Relaxed structures: Cd2SeTe

In Cd2SeTe, one Se atom in 6 (site 2 of 3) was replaced by S, Cl or Bi. All runs used one cell of 24 atoms, in which the atoms and the lattice relaxed.

Cd2SeTe (Pmm2), relaxed in HSE06:
{"group": "Pmm2", "cell": {"a": 4.5, "b": 4.5, "c": 18.992}, "sites": [["Cd", "1a", 0, 0, 0.3311], ["Cd", "1a", 0, 0, 0.6652], ["Cd", "1a", 0, 0, 0.9979], ["Cd", "1d", 0.5, 0.5, 0.1522], ["Cd", "1d", 0.5, 0.5, 0.51], ["Cd", "1d", 0.5, 0.5, 0.8436], ["Se", "1b", 0, 0.5, 0.0748], ["Se", "1c", 0.5, 0, 0.5876], ["Se", "1c", 0.5, 0, 0.921], ["Te", "1b", 0, 0.5, 0.4206], ["Te", "1b", 0, 0.5, 0.7544], ["Te", "1c", 0.5, 0, 0.2416]]}

Cd2SeTe (Pmm2), relaxed in CAM-B3LYP:
{"group": "Pmm2", "cell": {"a": 4.499, "b": 4.499, "c": 19.03}, "sites": [["Cd", "1a", 0, 0, 0.3311], ["Cd", "1a", 0, 0, 0.6654], ["Cd", "1a", 0, 0, 0.998], ["Cd", "1d", 0.5, 0.5, 0.1527], ["Cd", "1d", 0.5, 0.5, 0.5096], ["Cd", "1d", 0.5, 0.5, 0.8432], ["Se", "1b", 0, 0.5, 0.075], ["Se", "1c", 0.5, 0, 0.5875], ["Se", "1c", 0.5, 0, 0.9209], ["Te", "1b", 0, 0.5, 0.4205], ["Te", "1b", 0, 0.5, 0.7543], ["Te", "1c", 0.5, 0, 0.2418]]}

S substituting for Se (site 2 of 3) in Cd2SeTe (Pmm2), 1 in 6, relaxed in r2SCAN:
24
Lattice="-4.488 4.4888 0 4.488 4.4888 0 0 -4.4888 -18.8225" pbc="T T T"
Se 0 -2.244 -17.395
Se 0 2.244 -17.395
Cd -2.244 2.227 -15.93
Cd 2.244 2.262 -15.93
Te -2.244 0 -14.217
Te 2.244 0 -14.248
Cd 0.013 0 -12.535
Cd -0.013 4.489 -12.535
Se 0 -2.244 -11.064
Se 0 2.244 -11.064
Cd -2.244 2.23 -9.593
Cd 2.244 2.259 -9.593
Te -2.244 4.489 -7.91
Te 2.244 4.489 -7.874
Cd 0.02 0 -6.188
Cd -0.02 4.489 -6.188
Te 0 2.244 -4.486
Te 0 6.733 -4.486
Cd -2.244 2.178 -2.786
Cd 2.244 2.311 -2.786
Se -2.244 4.489 -1.405
S 2.244 4.489 -1.392
Cd 0.053 4.489 -0.024
Cd 4.435 4.489 -0.024

S substituting for Se (site 2 of 3) in Cd2SeTe (Pmm2), 1 in 6, relaxed in PBEsol:
24
Lattice="-4.4441 4.4448 0 4.4441 4.4448 0 0 -4.4448 -18.6571" pbc="T T T"
Se 0 -2.222 -17.239
Se 0 2.222 -17.239
Cd -2.222 2.204 -15.785
Cd 2.222 2.241 -15.785
Te -2.222 0 -14.087
Te 2.222 0 -14.121
Cd 0.014 0 -12.424
Cd -0.014 4.445 -12.424
Se 0 -2.222 -10.964
Se 0 2.222 -10.964
Cd -2.222 2.207 -9.504
Cd 2.222 2.238 -9.504
Te -2.222 4.445 -7.84
Te 2.222 4.445 -7.8
Cd 0.022 0 -6.135
Cd -0.022 4.445 -6.135
Te 0 2.222 -4.452
Te 0 6.667 -4.452
Cd -2.222 2.154 -2.769
Cd 2.222 2.291 -2.769
Se -2.222 4.445 -1.399
S 2.222 4.445 -1.385
Cd 0.053 4.445 -0.025
Cd 4.391 4.445 -0.025

S substituting for Se (site 2 of 3) in Cd2SeTe (Pmm2), 1 in 6, relaxed in HSE06:
24
Lattice="-4.4859 4.4867 0 4.4859 4.4867 0 0 -4.4867 -18.9084" pbc="T T T"
Se 0 -2.243 -17.469
Se 0 2.243 -17.469
Cd -2.243 2.227 -15.993
Cd 2.243 2.259 -15.993
Te -2.243 0 -14.279
Te 2.243 0 -14.307
Cd 0.011 0 -12.592
Cd -0.011 4.487 -12.592
Se 0 -2.243 -11.111
Se 0 2.243 -11.111
Cd -2.243 2.231 -9.63
Cd 2.243 2.256 -9.63
Te -2.243 4.487 -7.942
Te 2.243 4.487 -7.91
Cd 0.018 0 -6.22
Cd -0.018 4.487 -6.22
Te 0 2.243 -4.515
Te 0 6.73 -4.515
Cd -2.243 2.177 -2.812
Cd 2.243 2.31 -2.812
Se -2.243 4.487 -1.419
S 2.243 4.487 -1.406
Cd 0.052 4.487 -0.024
Cd 4.434 4.487 -0.024

S substituting for Se (site 2 of 3) in Cd2SeTe (Pmm2), 1 in 6, relaxed in CAM-B3LYP:
24
Lattice="-4.4851 4.4856 0 4.4851 4.4856 0 0 -4.4856 -18.9536" pbc="T T T"
Se 0 -2.243 -17.505
Se 0 2.243 -17.505
Cd -2.243 2.229 -16.022
Cd 2.243 2.257 -16.022
Te -2.243 0 -14.312
Te 2.243 0 -14.335
Cd 0.009 0 -12.624
Cd -0.009 4.486 -12.624
Se 0 -2.243 -11.136
Se 0 2.243 -11.136
Cd -2.243 2.233 -9.647
Cd 2.243 2.253 -9.647
Te -2.243 4.486 -7.958
Te 2.243 4.486 -7.932
Cd 0.016 0 -6.238
Cd -0.016 4.486 -6.238
Te 0 2.243 -4.533
Te 0 6.728 -4.533
Cd -2.243 2.181 -2.832
Cd 2.243 2.305 -2.832
Se -2.243 4.486 -1.425
S 2.243 4.486 -1.415
Cd 0.05 4.486 -0.021
Cd 4.435 4.486 -0.021

Cl substituting for Se (site 2 of 3) in Cd2SeTe (Pmm2), 1 in 6, relaxed in r2SCAN:
24
Lattice="-4.5207 4.5474 0 4.5207 4.5474 0 0 -4.5474 -18.9174" pbc="T T T"
Cd -4.424 0 -18.78
Cd -0.097 0 -18.78
Se 0 -2.274 -17.421
Se 0 2.274 -17.421
Cd -2.26 2.281 -15.925
Cd 2.26 2.266 -15.925
Te -2.26 0 -14.278
Te 2.26 0 -14.266
Cd -0.005 0 -12.563
Cd 0.005 4.547 -12.563
Se 0 -2.274 -11.128
Se 0 2.274 -11.128
Cd -2.26 2.277 -9.674
Cd 2.26 2.271 -9.674
Te -2.26 4.547 -7.976
Te 2.26 4.547 -7.983
Cd -0.003 0 -6.3
Cd 0.003 4.547 -6.3
Te 0 2.274 -4.585
Te 0 6.821 -4.585
Cd 2.26 2.2 -2.924
Cd -2.26 2.348 -2.924
Se -2.26 4.547 -1.422
Cl 2.26 4.547 -1.401

Cl substituting for Se (site 2 of 3) in Cd2SeTe (Pmm2), 1 in 6, relaxed in PBEsol:
24
Lattice="-4.4769 4.4974 0 4.4769 4.4974 0 0 -4.4974 -18.7502" pbc="T T T"
Cd -4.386 0 -18.621
Cd -0.091 0 -18.621
Se 0 -2.249 -17.262
Se 0 2.249 -17.262
Cd 2.238 2.243 -15.782
Cd -2.238 2.254 -15.782
Te -2.238 0 -14.148
Te 2.238 0 -14.139
Cd -0.004 0 -12.454
Cd 0.004 4.497 -12.454
Se 0 -2.249 -11.026
Se 0 2.249 -11.026
Cd 2.238 2.247 -9.583
Cd -2.238 2.25 -9.583
Te -2.238 4.497 -7.902
Te 2.238 4.497 -7.905
Cd -0.001 0 -6.243
Cd 0.001 4.497 -6.243
Te 0 2.249 -4.548
Te 0 6.746 -4.548
Cd 2.238 2.18 -2.905
Cd -2.238 2.318 -2.905
Se -2.238 4.497 -1.414
Cl 2.238 4.497 -1.399

Cl substituting for Se (site 2 of 3) in Cd2SeTe (Pmm2), 1 in 6, relaxed in HSE06:
24
Lattice="-4.5313 4.5418 0 4.5313 4.5418 0 0 -4.5418 -19.0602" pbc="T T T"
Cd -4.435 0 -18.908
Cd -0.096 0 -18.908
Se 0 -2.271 -17.528
Se 0 2.271 -17.528
Cd -2.266 2.28 -16.025
Cd 2.266 2.261 -16.025
Te -2.266 0 -14.351
Te 2.266 0 -14.336
Cd -0.006 0 -12.653
Cd 0.006 4.542 -12.653
Se 0 -2.271 -11.192
Se 0 2.271 -11.192
Cd -2.266 2.275 -9.743
Cd 2.266 2.266 -9.743
Te -2.266 4.542 -8.039
Te 2.266 4.542 -8.049
Cd -0.006 0 -6.368
Cd 0.006 4.542 -6.368
Te 0 2.271 -4.646
Te 0 6.813 -4.646
Cd 2.266 2.163 -2.985
Cd -2.266 2.379 -2.985
Cl 2.266 4.542 -1.483
Se -2.266 4.542 -1.429

Bi substituting for Se (site 2 of 3) in Cd2SeTe (Pmm2), 1 in 6, spin-polarized, relaxed in r2SCAN:
24
Lattice="-4.4696 4.5061 0 4.4696 4.5061 0 0 -4.5061 -19.4538" pbc="T T T"
Cd -4.407 0 -19.251
Cd -0.062 0 -19.251
Se 0 -2.253 -17.776
Se 0 2.253 -17.776
Cd 2.235 2.217 -16.296
Cd -2.235 2.29 -16.296
Te -2.235 0 -14.638
Te 2.235 0 -14.569
Cd -0.027 0 -12.9
Cd 0.027 4.506 -12.9
Se 0 -2.253 -11.435
Se 0 2.253 -11.435
Cd 2.235 2.223 -9.957
Cd -2.235 2.283 -9.957
Te 2.235 4.506 -8.303
Te -2.235 4.506 -8.223
Cd -0.043 0 -6.547
Cd 0.043 4.506 -6.547
Te 0 2.253 -4.845
Te 0 6.759 -4.845
Cd 2.235 2.139 -3.095
Cd -2.235 2.367 -3.095
Bi 2.235 4.506 -1.511
Se -2.235 4.506 -1.449

Bi substituting for Se (site 2 of 3) in Cd2SeTe (Pmm2), 1 in 6, spin-polarized, relaxed in PBEsol:
24
Lattice="-4.4342 4.4559 0 4.4342 4.4559 0 0 -4.4559 -19.2647" pbc="T T T"
Cd -4.37 0 -19.072
Cd -0.064 0 -19.072
Se 0 -2.228 -17.604
Se 0 2.228 -17.604
Cd 2.217 2.188 -16.141
Cd -2.217 2.268 -16.141
Te -2.217 0 -14.498
Te 2.217 0 -14.421
Cd -0.03 0 -12.778
Cd 0.03 4.456 -12.778
Se 0 -2.228 -11.319
Se 0 2.228 -11.319
Cd 2.217 2.195 -9.859
Cd -2.217 2.261 -9.859
Te 2.217 4.456 -8.218
Te -2.217 4.456 -8.132
Cd -0.045 0 -6.484
Cd 0.045 4.456 -6.484
Te 0 2.228 -4.793
Te 0 6.684 -4.793
Cd 2.217 2.109 -3.071
Cd -2.217 2.347 -3.071
Bi 2.217 4.456 -1.495
Se -2.217 4.456 -1.438
